Tetragonal W2Ag2CuAl3 from first principles

The starting structure is that of W2CuAl5 (P4/mmm), with 2/5 of the Al replaced by Ag in one ordered arrangement.

Structure relaxed by r2SCAN in our DFT code. Relaxed separately: the hybrid HSE06 (our DFT code).

Computing times, on virtual CPUs of a shared AMD EPYC server
Method | k-points | One run
r2SCAN (our DFT code) | 11×11×5 | 94 s on 1 CPU
rMS-RPBEl (VASP) | 11×11×5 | not given
LAK (VASP) | 11×11×5 | not given
HSE06 (our DFT code) | 9×9×4 | 73 s on 6 CPUs
HSE12s+SOC (our DFT code) | 9×9×4 | 3.7 min on 16 CPUs
One run is the wall time to compute the 8-atom cell from scratch, at fixed geometry with those k-points, plus any analysis of its bands, orbitals and charges, which differs between methods.

The resistivity is only the part that phonons cause in a perfect, ordered crystal, by the Boltzmann equation with harmonic phonons and no thermal expansion. In tests, half of 74 compounds measured 1.1 to 2 times r2SCAN's value, or 1.2 to 2.1 times PBEsol's, in part from their defects. A quarter measured more, carbides often several times as much, and a few about a third less than was computed. Spin-orbit coupling is left out, and can matter with W: in tests with Ta, W, Re, Ir and Pt, leaving it out put the resistivity 4 to 36% low. The mean over directions is the inverse of the mean conductivity, and is near a polycrystal's value. HSE06 tends to make a metal's bands too wide and its moments too large, so a GGA is often nearer to measurement.

{"space_group": "P4mm (No. 99)", "abc_angstrom": [3.801, 3.801, 8.385], "angles": [90, 90, 90], "sites": [["Al", "2c", 0, 0.5, 0.2594], ["Al", "1b", 0.5, 0.5, 0.0003], ["Cu", "1a", 0, 0, 0.5003], ["Ag", "2c", 0, 0.5, 0.7427], ["W", "1a", 0, 0, 0.0095], ["W", "1b", 0.5, 0.5, 0.4857]]}

Property | r2SCAN | HSE06
Formation energy (eV/atom) | 0.275 | 0.322
Volume per atom (Å³) | 15.14 | 15.22
Resistivity from phonons at 300 K (mean over directions), in μΩ cm | 54.0 | n/a

It has no band gap in r2SCAN, and the states at the Fermi level are mainly W d. It has none in HSE06 or HSE12s+SOC either.

At 0 K, r2SCAN finds no imaginary vibration in a supercell of 256 atoms. In r2SCAN it is unstable against its elements.